Computed properties of RbCuPb2Cl6 (P4/mmm)

RbCuPb2Cl6 was derived from CsLiPb2Cl6 (P4/mmm; itself made from CsPbI3 by substitution) by replacing Cs by Rb, then replacing Li by Cu.

GPAW relaxed the cell in LDA, with GPAW's LDA PAW data sets, plane waves to 550 eV, Gaussian smearing of 0.02 eV. That geometry also served for the hybrid HSE06 (VASP) and LAK (VASP).

Computing times, on virtual CPUs of a shared server
Method | k-points | One run
LDA (GPAW) | 5×5×2 | 1.9 min on 2 CPUs
LAK (VASP) | 5×5×2 | not given
HSE06 (VASP) | 3×3×1 | not given
One run is the wall time to compute the 10-atom cell from scratch, at fixed geometry with those k-points, plus any analysis of its bands, orbitals and charges, which differs between methods.

An atom moved by 1.0 Å as the cell relaxed, so its bonds may not be those that it was built with. A machine-learned potential finds that this structure, once disturbed, distorts and gains at least 313 meV per atom. Spin-orbit coupling is left out of the properties listed below, though the crystal holds Pb.

Tetragonal, P4/mmm (No. 123), with a = 5.228 Å, c = 11.333 Å
Cu 1d (1/2, 1/2, 1/2)
Cl 4i (0, 1/2, 0.3396), 1a (0, 0, 0), 1b (0, 0, 1/2)
Rb 1c (1/2, 1/2, 0)
Pb 2g (0, 0, 0.2688)

Rb has 4 Cl at 3.70 Å; Pb has 6 Cl at 2.62 to 3.05 Å.

Property | Method and value
Band gap (eV) | LDA gives 0.97, HSE06 gives 2.65, LAK gives 1.40
Formation energy (eV/atom) | LDA gives −0.900
Volume per atom (Å³) | LDA gives 30.97
Harmonic-mean electron mass (m_e) | LDA gives 0.429

In LDA the gap is nearly direct; the valence edge is mainly Cu d. RPBE in the program VASP has no result, as it relaxes the crystal to another structure. The machine-learned potential MACE-MPA-0 has no result, as it relaxes the crystal to another structure.